Relaxed structures: Pb3HgSnS5

Hydrostatic pressure was applied to Pb3HgSnS5. The atoms and the lattice relaxed at each pressure.

Pb3HgSnS5 (I4mm), at 1 GPa, relaxed in PBEsol (VASP):
{"group": "I4mm", "cell": {"a": 4.098, "c": 28.548}, "sites": [["Hg", "2a", 0, 0, 0.3998], ["Pb", "2a", 0, 0, 0.2], ["Pb", "2a", 0, 0, 0.5982], ["Pb", "2a", 0, 0, 0.8039], ["S", "2a", 0, 0, 0.1002], ["S", "2a", 0, 0, 0.3073], ["S", "2a", 0, 0, 0.4938], ["S", "2a", 0, 0, 0.6998], ["S", "2a", 0, 0, 0.9024], ["Sn", "2a", 0, 0, 0.9946]]}

Pb3HgSnS5 (I4mm), at 2 GPa, relaxed in PBEsol (VASP):
{"group": "I4mm", "cell": {"a": 4.076, "c": 28.41}, "sites": [["Hg", "2a", 0, 0, 0.3998], ["Pb", "2a", 0, 0, 0.2001], ["Pb", "2a", 0, 0, 0.5982], ["Pb", "2a", 0, 0, 0.8037], ["S", "2a", 0, 0, 0.0998], ["S", "2a", 0, 0, 0.3067], ["S", "2a", 0, 0, 0.4942], ["S", "2a", 0, 0, 0.6999], ["S", "2a", 0, 0, 0.9024], ["Sn", "2a", 0, 0, 0.9952]]}

Pb3HgSnS5 (I4mm), at 4 GPa, relaxed in PBEsol (VASP):
{"group": "I4mm", "cell": {"a": 4.037, "c": 28.175}, "sites": [["Hg", "2a", 0, 0, 0.3998], ["Pb", "2a", 0, 0, 0.2003], ["Pb", "2a", 0, 0, 0.5982], ["Pb", "2a", 0, 0, 0.8035], ["S", "2a", 0, 0, 0.0989], ["S", "2a", 0, 0, 0.3057], ["S", "2a", 0, 0, 0.4949], ["S", "2a", 0, 0, 0.7002], ["S", "2a", 0, 0, 0.9024], ["Sn", "2a", 0, 0, 0.9959]]}
